Relaxed structures: SnGeSSe

Biaxial strain was applied to SnGeSSe in the (001) plane. Positive strain is tensile. Indices refer to the conventional cell of the ordered crystal (P21/m). The atoms and the rest of the lattice relaxed, so that the only stress is the imposed one.

SnGeSSe (P21/m), -0.5% biaxial strain in the (001) plane, relaxed in rev-vdW-DF2 (VASP):
{"group": "P2_1/m", "cell": {"a": 4.273, "b": 3.962, "c": 11.302, "beta": 91.15}, "sites": [["Ge", "2e", 0.3896, 0.75, 0.6317], ["S", "2e", 0.4698, 0.75, 0.8472], ["Se", "2e", 0.0172, 0.75, 0.3614], ["Sn", "2e", 0.1101, 0.75, 0.1209]]}

SnGeSSe (P21/m), -1% biaxial strain in the (001) plane, relaxed in rev-vdW-DF2 (VASP):
{"group": "P2_1/m", "cell": {"a": 4.251, "b": 3.942, "c": 11.329, "beta": 91.2}, "sites": [["Ge", "2e", 0.3905, 0.75, 0.6315], ["S", "2e", 0.4685, 0.75, 0.8467], ["Se", "2e", 0.0196, 0.75, 0.3616], ["Sn", "2e", 0.1075, 0.75, 0.1211]]}

SnGeSSe (P21/m), -1.5% biaxial strain in the (001) plane, relaxed in rev-vdW-DF2 (VASP):
{"group": "P2_1/m", "cell": {"a": 4.23, "b": 3.922, "c": 11.347, "beta": 91.25}, "sites": [["Ge", "2e", 0.3904, 0.75, 0.6312], ["S", "2e", 0.4665, 0.75, 0.8464], ["Se", "2e", 0.0228, 0.75, 0.3617], ["Sn", "2e", 0.1057, 0.75, 0.1212]]}

SnGeSSe (P21/m), -1.5% biaxial strain in the (001) plane, other dimensions held, relaxed in rev-vdW-DF2 (VASP):
{"group": "P2_1/m", "cell": {"a": 4.23, "b": 3.922, "c": 11.281, "beta": 91.16}, "sites": [["Ge", "2e", 0.393, 0.75, 0.6302], ["S", "2e", 0.4682, 0.75, 0.8466], ["Se", "2e", 0.0198, 0.75, 0.3622], ["Sn", "2e", 0.1049, 0.75, 0.1206]]}
